Computed properties of In2Ga2NAs3 (Cm)

In2Ga2NAs3 was modelled from Ga4NAs3 (Cm; itself made from GaAs by substitution) by replacing 50% of the Ga by In in an ordered pattern.

The DFT code relaxed the cell in r2SCAN, with the DFT code's soft PAW datasets, plane waves to 500 eV, Gaussian smearing of 0.1 eV. A copy was also relaxed with PBEsol and the machine-learned potential PET-OMAD-S.

Computing times, on virtual CPUs of a shared AMD EPYC server
Method | k-points | One run
r2SCAN | 11×11×6 | 3.2 min on 2 CPUs
PBEsol | 11×11×6 | 4.4 min on 1 CPU
r2SCAN+D4 | 11×11×6 | 2 min on 2 CPUs
HSE06 | 10×10×6 | 1.8 min on 16 CPUs
HISS | 10×10×6 | 2.1 min on 16 CPUs
PET-OMAD-S | n/a | under 1 s on 1 CPU
One run is the wall time to compute the 8-atom cell from scratch, at fixed geometry with those k-points, plus any analysis of its bands, orbitals and charges, which differs between methods.

The hardness isn't simulated, but is estimated as 0.151 times the shear modulus, by Teter's empirical rule. In tests on known covalent crystals, that was typically within 20% of the measured hardness, and at times 50% off. It leaves out the hardening of real samples by alloying, dopants and other defects.

{"space_group": "Cm (No. 8)", "abc_angstrom": [12.9, 3.976, 6.933], "angles": [90, 99.67, 90], "sites": [["N", "2a", 0.1806, 0, 0.0408], ["Ga", "2a", 0.0265, 0, 0.997], ["In", "2a", 0.4923, 0, 0.5075], ["Ga", "2a", 0.2422, 0, 0.7956], ["In", "2a", 0.7339, 0, 0.2006], ["As", "2a", 0.6974, 0, 0.5828], ["As", "2a", 0.9388, 0, 0.281], ["As", "2a", 0.4383, 0, 0.8447]]}

At 0 K, r2SCAN finds no imaginary vibration at the zone centre. Its r2SCAN energy of mixing from Ga4NAs3 and In4NAs3 in the Cm structure is −17 meV/atom.

Method | Formation energy (eV/atom) | Volume per atom (Å³) | Bulk modulus (GPa) | Vickers hardness estimate (GPa)
r2SCAN | −0.273 | 21.91 | n/a | n/a
PBEsol | −0.143 | 21.72 | 73 | 5.3
PET-OMAD-S | −0.151 | 21.78 | 71 | 5.3

It has no band gap in r2SCAN.